Tetragonal Ti2NbAu from first principles

This crystal was built from Zr2NbAu (P4/mmm) by replacing Zr by Ti.

Our DFT code relaxed the cell in r2SCAN, with our DFT code's soft PAW datasets, plane waves to 500 eV, Gaussian smearing of 0.1 eV. That geometry also served for RPA@r2SCAN (VASP). A copy was also relaxed with the hybrid HSE06 (our DFT code) and PBEsol (our DFT code).

Computing times, on virtual CPUs of a shared AMD EPYC server
Method | k-points | One run
r2SCAN (our DFT code) | 11×11×6 | 27 s on 1 CPU
r2SCAN (VASP) | 11×11×6 | not given
PBEsol (our DFT code) | 11×11×6 | 14 s on 1 CPU
r2SCAN+SOC (our DFT code) | 11×11×6 | 60 s on 1 CPU
TM (VASP) | 11×11×6 | not given
HSE06 (our DFT code) | 9×9×5 | 66 s on 2 CPUs
RPA@r2SCAN (VASP) | n/a | not given
One run is the wall time to compute the 4-atom cell from scratch, at fixed geometry with those k-points, plus any analysis of its bands, orbitals and charges, which differs between methods. The RPA's time for a cell covers about twenty starts of its program, on the primitive cell and several k-meshes, which count as one run.

The RPA's numerical error is about 5 meV per atom in a crystal with a clear gap and 15 in one without, or at times three times that, so it doesn't resolve smaller differences. The Fermi velocity is from interpolated bands, which at times puts it 10 to 20% too low. HSE06 tends to make a metal's bands too wide and its moments too large, so a GGA is often nearer to measurement. The density of states is a broadened average over interpolated bands, and can be 20% or more from the value at the Fermi level itself.

The crystal is tetragonal (P4/mmm). Its primitive cell in POSCAR format:
Ti2NbAu
1.0
3.2698 0 0
0 3.2698 0
0 0 6.356
Ti Nb Au
2 1 1
Direct
0 0 0.2424
0 0 0.7576
0.5 0.5 0
0.5 0.5 0.5

At 0 K, r2SCAN finds no imaginary vibration at the zone centre.

Formation energy (eV/atom): r2SCAN gives −0.284, HSE06 gives −0.233, PBEsol gives −0.292, RPA@r2SCAN gives −0.235
Volume per atom (Å³): r2SCAN gives 16.99, HSE06 gives 16.96, PBEsol gives 16.53
Bulk modulus (GPa): HSE06 gives 151, PBEsol gives 154
Density of states at E_F (states/eV per atom): r2SCAN gives 1.04, HSE06 gives 0.77, PBEsol gives 1.08
Shear modulus (GPa): PBEsol gives 49
Debye temperature from elasticity (K): PBEsol gives 297
Highest phonon at Γ (cm⁻¹): r2SCAN gives 263, PBEsol gives 264
Mean Fermi velocity (10⁵ m/s): r2SCAN gives 3.4, HSE06 gives 4.3, PBEsol gives 3.2

It has no band gap in r2SCAN, and the states at the Fermi level are mainly Ti d and Nb d. It has none in HSE06 either.